Crystal record: GdRuAu2Cu8 (P63/mmc)

The starting structure is that of Mg2SmCu9 (P63/mmc), with Sm replaced by Gd, the Cu on one of its sites replaced by Ru, and Mg replaced by Au.

Method
VASP relaxed the atoms and the lattice in PBE+U, with PBE PAW potentials (Cu, Ru_pv, Gd, Au), a 520 eV cutoff, Gaussian smearing of 0.1 eV, U = 6 eV on Gd f and 6×6×2 k-points along the computed cell's own vectors. The spins are collinear and spin–orbit coupling is left out, so no moment has an orbital part. An atom's moment is the part within a sphere round it, so the atoms' moments needn't add up to the cell's. In a test, a search of spin orders like the one below ended with antiparallel spins for three in four known antiferromagnets, and with parallel ones for seven in eight ferromagnets.

Computing times, on virtual CPUs of a shared Intel Xeon server
Method | k-points | Work | Runs | Total CPU time
PBE+U (VASP) | 6×6×2 | 1 cell of 24 atoms, relaxed | 3 | 5.4 h
A total includes any relaxation, mostly from another method's geometry, and further runs for band edges, spin states, other properties or references, whose cells and meshes can differ.

The PBE+U formation energy is against the pure elements, each relaxed by the same method, and has no fitted corrections. In a test on known compounds, such values lay typically 0.05 eV per atom from measured enthalpies, and over 0.18 in one case of ten. It doesn't show whether the crystal is stable against other compounds.

Results
Property | Method and value
Net spin moment of the 24-atom cell | PBE+U gives 14.23 μB
Formation energy | PBE+U gives −0.047 eV/atom
Volume | PBE+U gives 14.74 Å³ per atom

In PBE+U the state given has parallel spins, and no gap or one of under 0.1 eV. Its spins started with sizes of 7 μB on Gd. The crystal was first relaxed from a start with parallel spins, and one other pattern of signs was then tried at that geometry. The first state is the one given. The other had antiparallel spins that cancel, and lay within 1 meV per atom of Gd of it, above or below. So small a difference leaves the true order open. The relaxation kept the symmetry of the atoms and their starting spins. Any distortions of under 0.02 Å were then averaged out.

Structure
The crystal is hexagonal, P63/mmc (No. 194), with a = 4.982 Å, c = 16.464 Å. These and the sites are of the conventional cell, and the computed one has 24 atoms.

Element | Site | Position | Spin moment in PBE+U (μB)
Cu | 12k | 0.1676, 0.3352, 0.1202 | −0.01
Cu | 2b | 0, 0, 1/4 | 0.00
Cu | 2a | 0, 0, 0 | 0.00
Ru | 2c | 1/3, 2/3, 1/4 | −0.04
Gd | 2d | 2/3, 1/3, 1/4 | 6.91
Au | 4f | 2/3, 1/3, 0.0356 | 0.00